Computed properties of La2Y6AgAu3 (I4mm)

This crystal was built from LaY3Ag2 (P4/mmm) by replacing 75% of the Ag by Au in an ordered pattern.

Method
Structure relaxed by PBEsol in a DFT program. Relaxed separately: the machine-learned potential MACE-MPA-0 and r2SCAN.

Computing times, on virtual CPUs of a shared AMD EPYC server
Method | k-points | One run
PBEsol | 7×7×7 | 2 min on 1 CPU
r2SCAN | 7×7×7 | 3 min on 1 CPU
MACE-MPA-0 | n/a | under 1 s on 1 CPU
One run is the wall time to compute the 12-atom cell from scratch, at fixed geometry with those k-points, plus any analysis of its bands, orbitals and charges, which differs between methods.

The density of states is a broadened average over interpolated bands, and can be 20% or more from the value at the Fermi level itself.

Structure
{"space_group": "I4mm (No. 107)", "abc_angstrom": [5.041, 5.041, 24.529], "angles": [90, 90, 90], "sites": [["Y", "4b", 0, 0.5, 0.2491], ["Y", "4b", 0, 0.5, 0.107], ["Y", "4b", 0, 0.5, 0.3936], ["Au", "2a", 0, 0, 0.1758], ["Au", "2a", 0, 0, 0.6773], ["Au", "2a", 0, 0, 0.324], ["Ag", "2a", 0, 0, 0.8231], ["La", "2a", 0, 0, 0.9998], ["La", "2a", 0, 0, 0.5004]]}

Properties
Property | Method and value
Formation energy (eV/atom) | PBEsol gives −0.483, MACE-MPA-0 gives −0.479, r2SCAN gives −0.518
Volume per atom (Å³) | PBEsol gives 25.97, MACE-MPA-0 gives 27.48, r2SCAN gives 27.50
Bulk modulus (GPa) | PBEsol gives 54
Density of states within 0.4 eV of E_F (states/eV per atom) | PBEsol gives 1.04, r2SCAN gives 0.97
Shear modulus (GPa) | PBEsol gives 28
Debye temperature from elasticity (K) | PBEsol gives 208

It has no band gap in PBEsol.

Stability
At 0 K, r2SCAN finds a vibration that is very soft or unstable.